Relaxed structures from a DFT study of interstitial P in Dy2O3 (Ia-3)

They can include metastable forms and reference structures, such as a clean host or a free molecule. Learned potentials proposed many of the starting structures, and made any amorphous part.

A periodic cell (Dy32O48P, charge -1), relaxed in DD-RSH-CAM:
81
Lattice="0 0 -10.5989 0 10.5989 0 10.5989 0 0" pbc="T T T"
Dy 7.929 2.308 -10.556
Dy 2.69 3.008 -10.558
Dy 10.588 5.36 -10.559
Dy 0.033 10.555 -10.559
O 1.479 6.715 -9.584
O 9.141 9.201 -9.584
O 3.822 1.377 -9.535
O 6.798 3.94 -9.536
O 9.584 1.499 -9.26
O 1.036 3.817 -9.258
O 6.348 6.808 -9.234
O 4.271 9.11 -9.234
O 6.653 1.05 -9.121
O 3.967 4.264 -9.121
O 9.216 6.383 -9.083
O 1.403 9.532 -9.083
Dy 5.311 2.658 -8.282
Dy 0.01 7.957 -8.266
Dy 2.369 5.361 -8.014
Dy 8.251 10.557 -8.012
Dy 3.003 0.003 -7.934
Dy 7.614 5.314 -7.936
Dy 0.008 2.658 -7.595
Dy 5.308 7.958 -7.61
O 1.37 1.042 -6.848
O 9.247 4.278 -6.846
O 3.956 6.37 -6.809
O 6.663 9.545 -6.809
O 4.281 1.498 -6.676
O 6.338 3.819 -6.676
O 1.084 6.819 -6.69
O 9.534 9.095 -6.691
O 8.941 1.317 -6.539
O 1.676 4.001 -6.539
O 6.8 6.68 -6.341
O 3.818 9.236 -6.34
Dy 5.315 0.011 -5.292
Dy 10.524 0.058 -5.334
Dy 2.67 2.368 -5.345
Dy 7.948 2.95 -5.346
Dy 0.096 5.26 -5.338
Dy 5.304 5.307 -5.293
Dy 2.655 7.621 -5.303
Dy 7.964 8.294 -5.304
O 6.8 1.381 -4.251
P 0.005 2.662 -4.335
O 9.138 6.731 -4.268
O 1.478 9.182 -4.268
O 3.821 3.936 -4.25
O 1.29 1.271 -4.029
O 9.337 4.037 -4.022
O 4.255 6.804 -3.923
O 6.364 9.111 -3.922
O 3.993 1.036 -3.788
O 6.63 4.279 -3.792
O 1.391 6.343 -3.813
O 9.228 9.57 -3.813
Dy 5.31 2.658 -2.99
Dy 0.01 7.956 -3.023
Dy 7.644 0.033 -2.656
Dy 2.975 5.283 -2.655
Dy 8.269 5.365 -2.674
Dy 2.351 10.551 -2.674
Dy 5.31 7.957 -2.322
Dy 0.011 2.66 -1.892
O 6.662 6.38 -1.497
O 3.958 9.534 -1.496
O 9.21 0.995 -1.385
O 6.356 1.513 -1.366
O 4.266 3.804 -1.366
O 1.41 4.323 -1.385
O 9.542 6.823 -1.374
O 1.076 9.091 -1.375
O 1.568 1.335 -0.997
O 9.051 3.981 -0.996
O 3.81 6.667 -1.046
O 6.808 9.248 -1.047
Dy 5.295 0.012 -0.02
Dy 5.323 5.307 -0.02
Dy 7.95 7.624 -0.007
Dy 2.67 8.292 -0.007

A periodic cell (Dy32O48P, charge -2, net moment 1 μB), relaxed in DD-RSH-CAM:
81
Lattice="0 0 -10.5989 0 10.5989 0 10.5989 0 0" pbc="T T T"
Dy 0.073 5.338 -10.586
Dy 5.374 5.29 -10.58
Dy 8.057 7.653 -10.571
Dy 2.759 2.992 -10.534
Dy 0.106 0.13 -10.444
O 4.012 1.377 -9.63
O 6.881 3.931 -9.548
O 1.575 6.686 -9.545
O 9.224 9.285 -9.535
O 6.793 0.93 -9.31
O 9.455 1.722 -9.253
O 4.429 8.993 -9.336
O 1.119 3.871 -9.239
O 6.448 6.793 -9.245
O 1.608 9.47 -9.169
O 4 4.291 -9.089
O 9.331 6.405 -9.067
Dy 5.545 2.537 -8.205
Dy 0.075 8.059 -8.204
Dy 3.393 10.51 -8.065
Dy 2.384 5.317 -7.943
Dy 7.651 5.352 -7.949
Dy 8.304 0.167 -7.802
Dy 10.521 2.844 -7.69
P 0.952 0.388 -7.587
Dy 5.402 7.903 -7.604
O 9.222 4.357 -6.761
O 3.963 6.368 -6.771
O 6.771 9.4 -6.834
O 4.116 1.527 -6.725
O 6.826 1.467 -6.735
O 6.308 4.021 -6.721
O 1.123 6.813 -6.643
O 9.49 9.015 -6.544
O 1.511 3.9 -6.367
O 3.999 9.222 -6.352
O 6.831 6.658 -6.309
O 9.405 1.497 -6.172
Dy 5.557 0.168 -5.442
Dy 7.881 2.929 -5.41
Dy 2.704 2.328 -5.292
Dy 0.047 5.304 -5.262
Dy 5.327 5.321 -5.29
Dy 2.726 7.688 -5.308
Dy 7.956 8.226 -5.252
Dy 10.556 10.528 -5.157
O 3.809 3.924 -4.263
O 9.175 6.654 -4.208
O 1.56 9.228 -4.187
O 6.917 1.418 -4.072
O 1.126 1.48 -3.944
O 9.637 3.814 -3.908
O 4.289 6.824 -3.923
O 6.408 9.171 -3.934
O 4.007 1.082 -3.847
O 6.696 4.267 -3.807
O 1.447 6.358 -3.785
O 9.272 9.48 -3.714
Dy 5.349 2.645 -2.985
Dy 0.081 7.939 -2.929
Dy 8.346 5.276 -2.661
Dy 2.397 0.02 -2.642
Dy 7.701 0 -2.617
Dy 3.052 5.299 -2.642
Dy 0.074 2.672 -2.307
Dy 5.393 7.946 -2.348
O 3.996 9.51 -1.563
O 9.338 1.057 -1.475
O 1.454 4.274 -1.477
O 6.752 6.348 -1.493
O 6.376 1.488 -1.413
O 4.323 3.806 -1.36
O 9.618 6.802 -1.349
O 1.097 9.155 -1.341
O 9.189 3.956 -1.062
O 3.892 6.647 -1.07
O 6.891 9.193 -1.083
O 1.603 1.406 -1.041
Dy 7.969 2.342 -0.069
Dy 2.728 8.258 -0.058
Dy 5.415 10.579 -0.09

A periodic cell (Dy32O48P, charge -3), relaxed in DD-RSH-CAM:
81
Lattice="0 0 -10.5989 0 10.5989 0 10.5989 0 0" pbc="T T T"
Dy 0.07 5.335 -10.573
Dy 5.381 5.271 -10.588
Dy 8.072 7.667 -10.559
Dy 2.746 2.989 -10.509
Dy 0.176 0.125 -10.368
O 4.018 1.362 -9.658
O 6.897 3.917 -9.55
O 1.592 6.646 -9.562
O 9.239 9.298 -9.517
O 4.446 8.94 -9.387
O 6.796 0.909 -9.319
O 6.459 6.779 -9.253
O 1.629 9.374 -9.259
O 9.472 1.692 -9.227
O 1.097 3.871 -9.222
O 4.006 4.28 -9.081
O 9.339 6.413 -9.054
Dy 5.536 2.516 -8.213
Dy 0.119 8.091 -8.218
Dy 3.368 10.468 -8.111
Dy 2.381 5.316 -7.936
Dy 7.648 5.349 -7.946
Dy 8.307 0.178 -7.784
Dy 10.503 2.841 -7.647
Dy 5.402 7.896 -7.618
P 1.148 0.652 -7.351
O 6.777 9.39 -6.852
O 4.149 1.496 -6.753
O 3.959 6.373 -6.778
O 6.81 1.474 -6.748
O 6.281 4.028 -6.733
O 9.192 4.381 -6.713
O 1.121 6.83 -6.642
O 9.517 9.061 -6.566
O 4.008 9.204 -6.374
O 1.507 3.962 -6.342
O 6.831 6.661 -6.309
O 9.301 1.51 -6.119
Dy 5.544 0.167 -5.47
Dy 2.655 2.275 -5.374
Dy 7.839 2.944 -5.402
Dy 5.304 5.32 -5.296
Dy 2.716 7.708 -5.312
Dy 7.973 8.245 -5.271
Dy 10.547 0.001 -5.169
Dy 0.044 5.312 -5.25
O 3.804 3.916 -4.276
O 9.16 6.663 -4.201
O 1.55 9.234 -4.185
O 6.887 1.416 -4.071
O 3.994 1.063 -3.88
O 1.12 1.499 -3.901
O 9.628 3.821 -3.889
O 4.279 6.827 -3.932
O 6.411 9.16 -3.949
O 6.671 4.28 -3.79
O 1.439 6.371 -3.774
O 9.256 9.477 -3.721
Dy 5.318 2.632 -2.998
Dy 0.072 7.962 -2.934
Dy 2.388 0.027 -2.652
Dy 3.042 5.277 -2.659
Dy 8.345 5.275 -2.652
Dy 7.704 0.005 -2.626
Dy 5.403 7.935 -2.359
Dy 0.072 2.665 -2.292
O 4.006 9.503 -1.594
O 9.346 1.045 -1.46
O 1.449 4.271 -1.465
O 6.764 6.35 -1.48
O 6.375 1.488 -1.415
O 4.309 3.784 -1.357
O 1.098 9.167 -1.366
O 9.618 6.804 -1.343
O 3.92 6.607 -1.104
O 6.904 9.19 -1.096
O 1.608 1.409 -1.025
O 9.179 3.952 -1.045
Dy 7.981 2.309 -0.062
Dy 2.73 8.223 -0.105
Dy 5.415 10.562 -0.103

A periodic cell (Dy32O48P, charge +2, atomic moments summing to 0.6 μB), relaxed in r2SCAN:
81
Lattice="0 0 -10.5989 0 10.5989 0 10.5989 0 0" pbc="T T T"
O 3.829 1.378 -9.586
O 6.733 3.956 -9.567
O 1.443 6.719 -9.526
O 9.174 9.23 -9.541
O 9.349 1.673 -9.33
O 1.015 3.85 -9.263
O 6.334 6.794 -9.227
O 4.307 9.063 -9.249
O 6.613 1.036 -9.104
O 3.891 4.258 -9.118
O 9.176 6.284 -9.122
O 1.515 9.425 -8.608
Dy 5.301 2.697 -8.311
Dy 10.473 7.769 -8.206
P 0.686 0.106 -8.12
Dy 8.276 0.025 -7.969
Dy 2.295 5.287 -7.954
Dy 7.543 5.301 -7.959
Dy 3.442 10.571 -7.923
Dy 10.425 2.836 -7.715
Dy 5.337 7.895 -7.576
O 1.463 0.7 -6.848
O 9.184 4.325 -6.798
O 3.907 6.329 -6.791
O 6.682 9.564 -6.794
O 6.328 3.808 -6.677
O 4.296 1.519 -6.634
O 1.029 6.726 -6.646
O 9.527 9.041 -6.593
O 9.168 1.404 -6.377
O 1.435 3.806 -6.409
O 6.781 6.658 -6.326
O 3.908 9.187 -6.281
Dy 2.677 2.326 -5.267
Dy 7.921 3 -5.297
Dy 0.005 5.28 -5.257
Dy 5.272 5.293 -5.296
Dy 2.638 7.612 -5.296
Dy 7.926 8.249 -5.27
Dy 5.346 10.586 -5.234
Dy 10.478 10.565 -5.145
O 6.813 1.377 -4.258
O 3.757 3.916 -4.27
O 9.123 6.667 -4.243
O 1.465 9.231 -4.221
O 1.037 1.506 -3.977
O 9.516 3.808 -3.947
O 4.238 6.789 -3.925
O 6.343 9.094 -3.906
O 3.921 1.048 -3.79
O 6.644 4.253 -3.812
O 1.37 6.342 -3.794
O 9.205 9.525 -3.733
Dy 5.279 2.663 -2.99
Dy 0.004 7.921 -2.951
Dy 8.249 5.319 -2.662
Dy 7.565 10.596 -2.653
Dy 2.307 0.002 -2.638
Dy 2.98 5.3 -2.65
Dy 10.588 2.712 -2.355
Dy 5.28 7.942 -2.316
O 9.178 1.109 -1.587
O 1.362 4.264 -1.514
O 6.64 6.356 -1.491
O 3.904 9.536 -1.497
O 6.297 1.48 -1.414
O 4.237 3.811 -1.377
O 9.518 6.811 -1.371
O 1.02 9.131 -1.269
O 1.437 1.384 -1.073
O 9.087 3.963 -1.089
O 3.753 6.69 -1.037
O 6.8 9.23 -1.044
Dy 10.423 0.118 -0.177
Dy 5.319 0.008 -0.057
Dy 7.844 2.409 -0.073
Dy 2.622 2.981 -0.004
Dy 5.257 5.321 -0.003
Dy 10.588 5.319 -0.05
Dy 7.927 7.612 -0.008
Dy 2.671 8.254 -0.006

A periodic cell (Dy32O48P, atomic moments summing to 0.8 μB), relaxed in r2SCAN:
81
Lattice="0 0 -10.5989 0 10.5989 0 10.5989 0 0" pbc="T T T"
Dy 10.555 0.094 -10.585
Dy 2.65 2.975 -10.582
Dy 5.287 5.31 -10.588
Dy 7.961 7.606 -10.591
O 3.876 1.384 -9.589
O 6.771 3.946 -9.549
O 1.489 6.644 -9.55
O 9.108 9.237 -9.546
O 9.35 1.663 -9.274
O 1.046 3.805 -9.225
O 6.362 6.787 -9.218
O 4.304 9.06 -9.246
O 1.391 9.407 -9.209
O 6.626 1.016 -9.098
O 3.926 4.253 -9.096
O 9.224 6.32 -9.092
Dy 5.329 2.675 -8.294
Dy 10.551 7.896 -8.22
Dy 2.309 5.29 -7.941
Dy 7.605 5.289 -7.941
P 0.823 10.591 -7.939
Dy 3.362 10.587 -7.942
Dy 8.272 10.588 -7.94
Dy 10.548 2.685 -7.661
Dy 5.328 7.902 -7.587
O 9.223 4.26 -6.786
O 3.927 6.324 -6.784
O 6.626 9.56 -6.784
O 1.389 1.175 -6.675
O 6.361 3.791 -6.662
O 1.045 6.772 -6.656
O 4.301 1.517 -6.636
O 9.35 8.917 -6.606
O 9.108 1.341 -6.334
O 1.489 3.935 -6.333
O 6.771 6.631 -6.333
O 3.877 9.194 -6.293
Dy 7.962 2.973 -5.29
Dy 0.007 5.287 -5.278
Dy 5.287 5.269 -5.292
Dy 2.648 7.603 -5.301
Dy 10.555 10.485 -5.295
Dy 2.646 2.328 -5.241
Dy 7.884 8.217 -5.238
Dy 5.329 10.592 -5.239
O 6.814 1.369 -4.236
O 3.799 3.925 -4.231
O 9.101 6.643 -4.222
O 1.488 9.203 -4.243
O 1.023 1.459 -3.916
O 9.553 3.792 -3.926
O 4.262 6.783 -3.925
O 6.317 9.118 -3.88
O 3.92 1.054 -3.779
O 6.672 4.243 -3.799
O 1.38 6.336 -3.79
O 9.222 9.515 -3.776
Dy 5.298 2.647 -2.982
Dy 0 7.927 -2.962
Dy 2.989 5.288 -2.641
Dy 8.285 5.289 -2.64
Dy 2.283 10.591 -2.64
Dy 7.625 10.588 -2.642
Dy 0.001 2.651 -2.32
Dy 5.299 7.93 -2.3
O 9.221 1.063 -1.507
O 1.379 4.244 -1.492
O 6.672 6.335 -1.483
O 3.919 9.525 -1.505
O 6.317 1.46 -1.404
O 4.264 3.797 -1.357
O 9.553 6.786 -1.354
O 1.024 9.12 -1.368
O 9.102 3.934 -1.057
O 3.799 6.653 -1.052
O 1.487 1.377 -1.038
O 6.814 9.21 -1.048
Dy 7.883 2.36 -0.044
Dy 0.007 5.292 -0.002
Dy 2.646 8.251 -0.042
Dy 5.329 10.585 -0.045
